Relaxed structures: NaCu2H2Se2O10

One point defect at a time was put into NaCu2H2Se2O10: H vacancy; O vacancy (site 1 of 4). The perfect cell has 34 atoms. Its lattice was held, and the atoms relaxed.

A neutral H vacancy in NaCu2H2Se2O10 (C2/m), 34-atom cell, spin-polarized, relaxed in r2SCAN (VASP):
33
Lattice="0 -6.2373 0 0.6131 3.1187 6.5888 -9.38 0 0.0193" pbc="T T T"
Na -0.053 0 0.007
O -7.556 -3.119 0.325
O -2.73 0 0.301
Se -1.588 -3.119 1.328
Se -6.253 0 1.27
O -5.328 -4.868 1.61
O -5.328 -1.37 1.61
O -0.676 -4.507 1.687
O -0.676 -1.73 1.687
H -7.966 -3.119 2.017
H -3.181 0 1.991
O -7.646 0 2.148
O -2.999 -3.119 2.188
O -3.437 0 2.944
O -8.183 -3.119 2.979
Cu -4.373 -4.667 3.29
Cu -4.373 -1.57 3.29
Cu 0.289 -1.517 3.301
Cu 0.289 1.517 3.301
O -0.592 0 3.596
O -5.353 -3.119 3.65
O -1.069 -3.119 4.453
O -5.762 0 4.525
H -5.573 -3.119 4.613
O -8.11 -1.374 4.922
O -8.11 1.374 4.922
O -3.411 -1.758 4.958
O -3.411 1.758 4.958
Se -2.478 -3.119 5.303
Se -7.208 0 5.314
O -6.033 -3.119 6.28
O -1.277 0 6.331
Na -3.991 0 6.546

A neutral H vacancy in NaCu2H2Se2O10 (C2/m), 34-atom cell, spin-polarized, relaxed in PBEsol (VASP):
33
Lattice="0 -6.2633 0 0.604 3.1316 6.5286 -9.4669 0 0.0402" pbc="T T T"
Na -0.059 0 0.012
O -2.757 0 0.338
O -7.602 -3.132 0.367
Se -1.615 -3.132 1.321
Se -6.313 0 1.274
O -5.379 -4.881 1.613
O -5.379 -1.383 1.613
O -0.691 -4.534 1.671
O -0.691 -1.729 1.671
H -3.271 0 1.93
H -8.098 -3.132 1.966
O -7.729 0 2.136
O -3.038 -3.132 2.187
O -3.489 0 2.914
O -8.284 -3.132 2.955
Cu -4.416 -4.688 3.273
Cu -4.416 -1.576 3.273
Cu 0.286 -1.527 3.271
Cu 0.286 1.527 3.271
O -5.38 -3.132 3.645
O -0.585 0 3.561
O -1.084 -3.132 4.424
O -5.823 0 4.49
H -5.572 -3.132 4.635
O -3.451 -1.756 4.925
O -8.192 -1.388 4.904
O -8.192 1.388 4.904
O -3.451 1.756 4.925
Se -2.511 -3.132 5.265
Se -7.28 0 5.284
O -6.088 -3.132 6.206
O -1.31 0 6.252
Na -4.053 0 6.507

A neutral O vacancy (site 1 of 4) in NaCu2H2Se2O10 (C2/m), 34-atom cell, spin-polarized, relaxed in r2SCAN (VASP):
33
Lattice="0 -6.2373 0 0.6131 3.1187 6.5888 -9.38 0 0.0193" pbc="T T T"
Na -4.687 -3.119 0.018
O -2.73 0 0.323
O -7.503 -3.119 0.366
Se -6.283 0 1.302
Se -1.596 -3.119 1.364
O -5.357 -4.874 1.653
O -5.357 -1.364 1.653
O -0.738 -4.534 1.765
O -0.738 -1.704 1.765
H -3.221 0 1.994
H -7.925 -3.119 2.062
O -3.052 -3.119 2.15
O -7.696 0 2.155
O -8.157 -3.119 3.017
O -3.427 0 2.96
Cu -4.381 -1.565 3.323
Cu 0.294 -1.484 3.329
Cu 0.294 1.484 3.329
Cu -4.381 1.565 3.323
H -0.335 0 3.582
O -5.353 -3.119 3.68
O -1.096 -3.119 4.455
O -5.793 0 4.531
H -5.589 -3.119 4.638
O -3.42 -1.752 4.99
O -8.149 -1.351 4.989
O -8.149 1.351 4.989
O -3.42 1.752 4.99
Se -2.491 -3.119 5.329
Se -7.216 0 5.366
O -6.039 -3.119 6.307
O -1.207 0 6.353
Na 0.553 -3.119 6.587

A neutral O vacancy (site 1 of 4) in NaCu2H2Se2O10 (C2/m), 34-atom cell, spin-polarized, relaxed in PBEsol (VASP) (doubtful):
33
Lattice="0 -6.2633 0 0.604 3.1316 6.5286 -9.4669 0 0.0402" pbc="T T T"
Na -4.727 -3.132 0.035
Na -0.063 0 0.01
O -7.56 -3.132 0.407
O -2.776 0 0.358
Se -6.339 0 1.296
Se -1.615 -3.132 1.373
O -5.406 -4.884 1.65
O -5.406 -1.38 1.65
O -0.753 -4.569 1.762
O -0.753 -1.695 1.762
H -3.311 0 1.936
H -8.037 -3.132 2.026
O -7.775 0 2.13
O -3.083 -3.132 2.161
O -3.494 0 2.928
O -8.271 -3.132 2.999
Cu -4.433 -1.57 3.3
Cu 0.295 -1.492 3.304
Cu 0.295 1.492 3.304
Cu -4.433 1.57 3.3
H -0.296 0 3.552
O -5.388 -3.132 3.664
O -1.114 -3.132 4.428
O -5.857 0 4.492
H -5.593 -3.132 4.652
O -3.469 -1.75 4.949
O -3.469 1.75 4.949
O -8.234 -1.365 4.967
O -8.234 1.365 4.967
Se -2.532 -3.132 5.287
Se -7.29 0 5.334
O -6.082 -3.132 6.222
O -1.233 0 6.29
